BaSrPt2In4 (P-1)

BaSrPt2In4 was derived from BaPtIn2 (Cmcm) by replacing 50% of the Ba by Sr in an ordered pattern.

Method
We optimised the atoms and lattice with plane-wave PBEsol in VASP, keeping the symmetry. We then ran TASK (VASP) on the result. For comparison we relaxed it with the machine-learned potential SevenNet-l3i5.

Computing times, on virtual CPUs of a shared Intel Xeon server
Method | k-points | One run
PBEsol (VASP) | 5×5×5 | 5 min on 16 CPUs
r2SCAN (VASP) | 5×5×5 | 7.2 min on 16 CPUs
TASK (VASP) | 5×5×5 | 32 min on 16 CPUs
SevenNet-l3i5 | n/a | under 1 s on 1 CPU
One run is the wall time to compute the 16-atom cell from scratch, at fixed geometry with those k-points, plus any analysis of its bands, orbitals and charges, which differs between methods.

TASK is a meta-GGA for band gaps, whose exchange depends strongly on the kinetic energy density, with LDA correlation. The density of states is a broadened average over interpolated bands, and can be 20% or more from the value at the Fermi level itself.

Properties
Formation energy (eV/atom): PBEsol gives −0.676, SevenNet-l3i5 gives −0.673
Volume per atom (Å³): PBEsol gives 24.77, SevenNet-l3i5 gives 26.46
Bulk modulus (GPa): SevenNet-l3i5 gives 39
Density of states within 0.4 eV of E_F (states/eV per atom): PBEsol gives 0.43, TASK gives 0.36

It has no band gap in PBEsol.

Stability
At 0 K, SevenNet-l3i5 finds no imaginary vibration in a supercell of 64 atoms. Its PBEsol energy of mixing from BaPtIn2 and SrPtIn2 in the Cmcm structure is +4 meV/atom.

Structure
The crystal is triclinic (P-1). Its primitive cell in POSCAR format:
BaSrPt2In4
1.0
-2.2437 5.5373 0.0026
6.7451 5.5429 0.0068
-4.4982 -0.0078 -7.9624
In Sr Ba Pt
8 2 2 4
Direct
0.5464 0.1417 0.9477
0.043 0.6494 0.943
0.4536 0.8583 0.0523
0.957 0.3506 0.057
0.2647 0.0515 0.4456
0.7562 0.5493 0.4455
0.7353 0.9485 0.5544
0.2438 0.4507 0.5545
0.2126 0.9067 0.7508
0.7874 0.0933 0.2492
0.7144 0.4022 0.7498
0.2856 0.5978 0.2502
0.2905 0.2641 0.7543
0.7964 0.7658 0.7463
0.7095 0.7359 0.2457
0.2036 0.2342 0.2537